Relaxed structures: Mg2Si

In Mg2Si, one Mg atom in 16 (12-fold site) was replaced by Ag, Sn or Pb. All runs used one cell of 24 atoms, in which the atoms and the lattice relaxed.

Ag substituting for Mg (12-fold site) in Mg2Si (Pnma), 1 in 16, relaxed in r2SCAN:
24
Lattice="-6.9894 4.1476 0.0045 6.9894 4.1476 -0.0045 0.0052 -4.1476 -7.9903" pbc="T T T"
Ag -2.676 1.037 -7.474
Mg 4.517 1.037 -7.524
Si -5.31 1.037 -6.957
Si 1.827 1.037 -7.007
Mg -0.269 -0.949 -6.678
Mg -0.269 3.023 -6.678
Mg -3.703 3.071 -5.362
Mg 3.287 3.151 -5.367
Si -1.696 1.037 -5.032
Si 5.254 1.037 -5.001
Mg 1.026 1.037 -4.494
Mg 0.972 5.185 -4.469
Mg -0.972 -1.031 -3.501
Mg -0.972 3.104 -3.501
Si -5.237 3.116 -2.989
Si 1.753 3.106 -2.994
Mg -3.239 1.037 -2.66
Mg 3.768 1.037 -2.625
Mg 0.22 1.037 -1.313
Mg 0.232 5.185 -1.306
Si -1.759 3.146 -0.996
Si 5.23 3.075 -1
Mg 2.534 3.068 -0.48
Mg -4.455 3.154 -0.475

Ag substituting for Mg (12-fold site) in Mg2Si (Pnma), 1 in 16, relaxed in PBEsol:
24
Lattice="-6.9643 4.1274 0.0022 6.9643 4.1274 -0.0022 0.0025 -4.1274 -7.9807" pbc="T T T"
Ag -2.664 1.032 -7.472
Mg 4.505 1.032 -7.533
Si 1.826 1.032 -6.982
Si -5.288 1.032 -6.931
Mg -0.272 -0.949 -6.664
Mg -0.272 3.012 -6.664
Mg -3.694 3.065 -5.362
Mg 3.27 3.126 -5.364
Si -1.703 1.032 -5.052
Si 5.24 1.032 -5.019
Mg 1.011 1.032 -4.484
Mg 0.971 5.159 -4.448
Mg -0.976 -1.025 -3.504
Mg -0.976 3.089 -3.504
Si -5.221 3.107 -2.969
Si 1.744 3.084 -2.971
Mg -3.233 1.032 -2.656
Mg 3.75 1.032 -2.624
Mg 0.226 1.032 -1.317
Mg 0.24 5.159 -1.303
Si 5.212 3.041 -1.005
Si -1.753 3.15 -1.002
Mg -4.438 3.14 -0.468
Mg 2.526 3.051 -0.471

Sn substituting for Mg (12-fold site) in Mg2Si (Pnma), 1 in 16, relaxed in r2SCAN:
24
Lattice="-6.987 4.2061 -0.0017 6.987 4.2061 0.0017 -0.0021 -4.2061 -8.0686" pbc="T T T"
Mg 4.466 1.052 -7.57
Sn -2.585 1.052 -7.52
Si -5.277 1.052 -7.091
Si 1.746 1.052 -7.065
Mg -0.208 -1.042 -6.727
Mg -0.208 3.145 -6.727
Mg 3.286 3.078 -5.333
Mg -3.701 3.231 -5.335
Si 5.313 1.052 -5.068
Si -1.742 1.052 -4.967
Mg 0.944 1.052 -4.533
Mg 1.028 5.258 -4.524
Mg -0.963 -1.076 -3.528
Mg -0.963 3.179 -3.528
Si 1.738 3.141 -3.042
Si -5.249 3.168 -3.043
Mg -3.294 1.052 -2.701
Mg 3.701 1.052 -2.742
Mg 0.276 1.052 -1.428
Mg 0.227 5.258 -1.358
Si -1.768 3.146 -0.993
Si 5.219 3.163 -0.991
Mg -4.5 3.123 -0.506
Mg 2.487 3.186 -0.505

Sn substituting for Mg (12-fold site) in Mg2Si (Pnma), 1 in 16, relaxed in PBEsol:
24
Lattice="-6.9443 4.1893 -0.0064 6.9443 4.1893 0.0064 -0.0076 -4.1893 -8.0829" pbc="T T T"
Mg 4.438 1.047 -7.588
Sn -2.547 1.047 -7.547
Si -5.24 1.047 -7.085
Si 1.726 1.047 -7.062
Mg -0.214 -1.044 -6.732
Mg -0.214 3.139 -6.732
Mg 3.252 3.073 -5.353
Mg -3.693 3.211 -5.359
Si 5.282 1.047 -5.095
Si -1.745 1.047 -4.985
Mg 0.938 1.047 -4.537
Mg 1.031 5.237 -4.523
Mg -0.97 -1.075 -3.547
Mg -0.97 3.17 -3.547
Si 1.721 3.125 -3.028
Si -5.223 3.16 -3.035
Mg -3.282 1.047 -2.696
Mg 3.677 1.047 -2.737
Mg 0.28 1.047 -1.418
Mg 0.231 5.237 -1.365
Si -1.75 3.129 -1.016
Si 5.194 3.155 -1.009
Mg -4.478 3.115 -0.503
Mg 2.466 3.169 -0.497

Pb substituting for Mg (12-fold site) in Mg2Si (Pnma), 1 in 16, relaxed in r2SCAN:
24
Lattice="-7.0199 4.2257 0.0174 7.0199 4.2257 -0.0174 0.0202 -4.2257 -8.1013" pbc="T T T"
Mg 4.473 1.056 -7.597
Pb -2.508 1.056 -7.542
Si -5.311 1.056 -7.101
Si 1.741 1.056 -7.107
Mg -0.171 -1.105 -6.787
Mg -0.171 3.217 -6.787
Mg 3.316 3.111 -5.335
Mg -3.704 3.227 -5.318
Si 5.34 1.056 -5.105
Si -1.748 1.056 -4.884
Mg 0.945 1.056 -4.566
Mg 1.052 5.282 -4.543
Mg -0.949 -1.091 -3.544
Mg -0.949 3.204 -3.544
Si 1.751 3.151 -3.058
Si -5.269 3.187 -3.041
Mg 3.721 1.056 -2.776
Mg -3.294 1.056 -2.661
Mg 0.271 1.056 -1.438
Mg 0.237 5.282 -1.386
Si 5.253 3.266 -1.052
Si -1.767 3.073 -1.034
Mg -4.52 3.142 -0.495
Mg 2.5 3.197 -0.513

Pb substituting for Mg (12-fold site) in Mg2Si (Pnma), 1 in 16, relaxed in PBEsol:
24
Lattice="-6.9719 4.2064 0.0129 6.9719 4.2064 -0.0129 0.0148 -4.2064 -8.1206" pbc="T T T"
Pb -2.472 1.052 -7.575
Mg 4.444 1.052 -7.619
Si -5.269 1.052 -7.099
Si 1.724 1.052 -7.105
Mg -0.183 -1.096 -6.788
Mg -0.183 3.199 -6.788
Mg 3.278 3.102 -5.364
Mg -3.694 3.207 -5.351
Si 5.307 1.052 -5.135
Si -1.752 1.052 -4.911
Mg 0.942 1.052 -4.571
Mg 1.054 5.258 -4.546
Mg -0.954 -1.089 -3.565
Mg -0.954 3.192 -3.565
Si 1.737 3.134 -3.048
Si -5.235 3.176 -3.035
Mg 3.7 1.052 -2.77
Mg -3.283 1.052 -2.665
Mg 0.281 1.052 -1.433
Mg 0.236 5.258 -1.39
Si -1.749 3.053 -1.058
Si 5.222 3.257 -1.071
Mg -4.495 3.13 -0.491
Mg 2.477 3.179 -0.504
